Relaxed structures: Zr3Ti2NbN6

The amount of C in Zr3Ti2NbN6 was varied, by putting it in place of one N atom (site 3 of 6) in cells of 48 and 12 atoms. In each cell the atoms and the lattice relaxed.

Zr3Ti2NbN6 (P3m1), relaxed in HSEsol:
{"group": "P3m1", "cell": {"a": 3.106, "c": 15.219}, "sites": [["N", "1a", 0, 0, 0.4163], ["N", "1a", 0, 0, 0.9097], ["N", "1b", "1/3", "2/3", 0.2388], ["N", "1b", "1/3", "2/3", 0.7588], ["N", "1c", "2/3", "1/3", 0.0865], ["N", "1c", "2/3", "1/3", 0.5915], ["Nb", "1a", 0, 0, 0.6749], ["Ti", "1a", 0, 0, 0.1623], ["Ti", "1c", "2/3", "1/3", 0.8309], ["Zr", "1b", "1/3", "2/3", 0.5038], ["Zr", "1b", "1/3", "2/3", 0.9988], ["Zr", "1c", "2/3", "1/3", 0.3276]]}

C substituting for N (site 3 of 6) in Zr3Ti2NbN6 (P3m1), 4.17% C, relaxed in r2SCAN:
{"group": "P3m1", "cell": {"a": 6.298, "c": 15.396}, "sites": [["C", "1a", 0, 0, 0.5878], ["N", "1a", 0, 0, 0.0857], ["N", "1b", "1/3", "2/3", 0.2394], ["N", "1b", "1/3", "2/3", 0.7559], ["N", "1c", "2/3", "1/3", 0.415], ["N", "1c", "2/3", "1/3", 0.9111], ["N", "3d", 0, 0.5, 0.0857], ["N", "3d", 0.0023, 0.5012, 0.5928], ["N", "3d", 0.1671, 0.3343, 0.9106], ["N", "3d", 0.1676, 0.3352, 0.4154], ["N", "3d", 0.333, 0.1665, 0.2393], ["N", "3d", 0.3346, 0.1673, 0.759], ["Nb", "1c", "2/3", "1/3", 0.6743], ["Nb", "3d", 0.1574, 0.3147, 0.6736], ["Ti", "1a", 0, 0, 0.8328], ["Ti", "1c", "2/3", "1/3", 0.1629], ["Ti", "3d", 0.1668, 0.3336, 0.1633], ["Ti", "3d", 0.5007, 0.0014, 0.8331], ["Zr", "1a", 0, 0, 0.3275], ["Zr", "1b", "1/3", "2/3", 0.5042], ["Zr", "1b", "1/3", "2/3", 0.9987], ["Zr", "3d", 0.0005, 0.5003, 0.3262], ["Zr", "3d", 0.3313, 0.1657, 0.504], ["Zr", "3d", 0.3334, 0.1667, 0.9987]]}

C substituting for N (site 3 of 6) in Zr3Ti2NbN6 (P3m1), 4.17% C, relaxed in PBEsol:
{"group": "P3m1", "cell": {"a": 6.25, "c": 15.291}, "sites": [["C", "1a", 0, 0, 0.5899], ["N", "1a", 0, 0, 0.086], ["N", "1b", "1/3", "2/3", 0.2389], ["N", "1b", "1/3", "2/3", 0.7564], ["N", "1c", "2/3", "1/3", 0.4148], ["N", "1c", "2/3", "1/3", 0.9106], ["N", "3d", 0.0018, 0.5009, 0.593], ["N", "3d", 0.1671, 0.3341, 0.91], ["N", "3d", 0.1673, 0.3346, 0.4155], ["N", "3d", 0.333, 0.1665, 0.239], ["N", "3d", 0.3344, 0.1672, 0.7585], ["N", "3d", 0.5001, 0.0001, 0.086], ["Nb", "1c", "2/3", "1/3", 0.6744], ["Nb", "3d", 0.1604, 0.3207, 0.674], ["Ti", "1a", 0, 0, 0.8329], ["Ti", "1c", "2/3", "1/3", 0.1628], ["Ti", "3d", 0.1667, 0.3334, 0.163], ["Ti", "3d", 0.5005, 0.0009, 0.8331], ["Zr", "1a", 0, 0, 0.3275], ["Zr", "1b", "1/3", "2/3", 0.5039], ["Zr", "1b", "1/3", "2/3", 0.9987], ["Zr", "3d", 0.0004, 0.5002, 0.3265], ["Zr", "3d", 0.3322, 0.1661, 0.5038], ["Zr", "3d", 0.3332, 0.1666, 0.9986]]}

C substituting for N (site 3 of 6) in Zr3Ti2NbN6 (P3m1), 4.17% C, relaxed in HSE06:
{"group": "P3m1", "cell": {"a": 6.258, "c": 15.315}, "sites": [["C", "1a", 0, 0, 0.5872], ["N", "1a", 0, 0, 0.0861], ["N", "1b", "1/3", "2/3", 0.239], ["N", "1b", "1/3", "2/3", 0.7562], ["N", "1c", "2/3", "1/3", 0.4154], ["N", "1c", "2/3", "1/3", 0.9103], ["N", "3d", 0.0007, 0.5004, 0.0862], ["N", "3d", 0.0031, 0.5015, 0.5928], ["N", "3d", 0.1669, 0.3338, 0.9102], ["N", "3d", 0.1675, 0.335, 0.4156], ["N", "3d", 0.3322, 0.1661, 0.7596], ["N", "3d", 0.3329, 0.1665, 0.2388], ["Nb", "1c", "2/3", "1/3", 0.6754], ["Nb", "3d", 0.1569, 0.3137, 0.6733], ["Ti", "1a", 0, 0, 0.8337], ["Ti", "1c", "2/3", "1/3", 0.1628], ["Ti", "3d", 0.167, 0.3341, 0.1633], ["Ti", "3d", 0.5014, 0.0028, 0.8322], ["Zr", "1a", 0, 0, 0.3278], ["Zr", "1b", "1/3", "2/3", 0.5038], ["Zr", "1b", "1/3", "2/3", 0.998], ["Zr", "3d", 0.0006, 0.5003, 0.3262], ["Zr", "3d", 0.3314, 0.1657, 0.5043], ["Zr", "3d", 0.3339, 0.167, 0.999]]}

C substituting for N (site 3 of 6) in Zr3Ti2NbN6 (P3m1), 16.7% C, relaxed in r2SCAN:
12
Lattice="1.581 -2.7384 0 -3.162 0 0 0 0 -15.4027" pbc="T T T"
Zr 0 0 -15.38
N 0 -1.826 -14.042
Ti -1.581 -0.913 -12.851
N 0 0 -11.704
Nb 0 -1.826 -10.362
C -1.581 -0.913 -9.128
Zr 0 0 -7.778
N 0 -1.826 -6.356
Zr -1.581 -0.913 -5.003
N 0 0 -3.68
Ti 0 -1.826 -2.519
N -1.581 -0.913 -1.313

C substituting for N (site 3 of 6) in Zr3Ti2NbN6 (P3m1), 16.7% C, relaxed in PBEsol:
12
Lattice="1.5692 -2.7179 0 -3.1383 0 0 0 0 -15.2931" pbc="T T T"
Zr 0 0 -15.27
N 0 -1.812 -13.935
Ti -1.569 -0.906 -12.76
N 0 0 -11.617
Nb 0 -1.812 -10.301
C -1.569 -0.906 -9.067
Zr 0 0 -7.714
N 0 -1.812 -6.317
Zr -1.569 -0.906 -4.971
N 0 0 -3.647
Ti 0 -1.812 -2.496
N -1.569 -0.906 -1.309

C substituting for N (site 3 of 6) in Zr3Ti2NbN6 (P3m1), 16.7% C, relaxed in HSEsol:
12
Lattice="1.5621 -2.7057 0 -3.1243 0 0 0 0 -15.2348" pbc="T T T"
Zr 0 0 -15.21
N 0 -1.804 -13.873
Ti -1.562 -0.902 -12.718
N 0 0 -11.586
Nb 0 -1.804 -10.256
C -1.562 -0.902 -9.031
Zr 0 0 -7.696
N 0 -1.804 -6.288
Zr -1.562 -0.902 -4.944
N 0 0 -3.627
Ti 0 -1.804 -2.49
N -1.562 -0.902 -1.307

C substituting for N (site 3 of 6) in Zr3Ti2NbN6 (P3m1), 16.7% C, relaxed in HSE06:
12
Lattice="1.5715 -2.7218 0 -3.1429 0 0 0 0 -15.3218" pbc="T T T"
Zr 0 0 -15.297
N 0 -1.815 -13.955
Ti -1.571 -0.907 -12.789
N 0 0 -11.65
Nb 0 -1.815 -10.308
C -1.571 -0.907 -9.08
Zr 0 0 -7.744
N 0 -1.815 -6.323
Zr -1.571 -0.907 -4.973
N 0 0 -3.654
Ti 0 -1.815 -2.507
N -1.571 -0.907 -1.312
